Computed properties of La4GePTe2 (Cmmm)

This crystal was derived from La4GePTe2 (P2/m) by rearranging the Ge and Te atoms into a pattern of space group Cmmm.

We optimised the atoms and lattice with plane-wave r2SCAN in our DFT code, keeping the symmetry. For comparison we relaxed it with the hybrid HSE06 (our DFT code), PBEsol (our DFT code) and the machine-learned potential PET-MAD-S 1.6.

Computing times, on virtual CPUs of a shared AMD EPYC server
Method | k-points | One run
r2SCAN (our DFT code) | 5×5×8 | 1.7 min on 1 CPU
r2SCAN (VASP) | 5×5×8 | not given
PBEsol (our DFT code) | 5×5×8 | 60 s on 1 CPU
r2SCAN+SOC (our DFT code) | 5×5×8 | 3.6 min on 2 CPUs
MS-B86bl (VASP) | 5×5×8 | not given
HSE06 (our DFT code) | 5×5×8 | 48 s on 8 CPUs
PET-MAD-S 1.6 | n/a | under 1 s on 1 CPU
One run is the wall time to compute the 8-atom cell from scratch, at fixed geometry with those k-points, plus any analysis of its bands, orbitals and charges, which differs between methods.

The formation energy's elemental references include orthorhombic P. HSE06 tends to make a metal's bands too wide and its moments too large, so a GGA is often nearer to measurement. The density of states is a broadened average over interpolated bands, and can be 20% or more from the value at the Fermi level itself.

{"space_group": "Cmmm (No. 65)", "abc_angstrom": [8.982, 12.649, 4.489], "angles": [90, 90, 90], "sites": [["P", "2c", 0, 0.5, 0.5], ["Te", "4e", 0.25, 0.25, 0], ["Ge", "2d", 0, 0, 0.5], ["La", "4g", 0.2528, 0, 0], ["La", "4j", 0, 0.2512, 0.5]]}

Formation energy (eV/atom): r2SCAN gives −1.615, HSE06 gives −1.597, PBEsol gives −1.383, PET-MAD-S 1.6 gives −1.610
Volume per atom (Å³): r2SCAN gives 31.88, HSE06 gives 31.44, PBEsol gives 30.39, PET-MAD-S 1.6 gives 31.94
Bulk modulus (GPa): PET-MAD-S 1.6 gives 52
Density of states within 0.4 eV of E_F (states/eV per atom): r2SCAN gives 0.33, HSE06 gives 0.26, PBEsol gives 0.40

It has no band gap in r2SCAN. It has none in HSE06 either. r2SCAN in the program GPAW has no result, as it didn't converge within the allowed steps. r2SCAN-L in the program VASP has no result, as it failed a test of convergence.

At 0 K, PET-MAD-S 1.6 finds no imaginary vibration in a supercell of 16 atoms.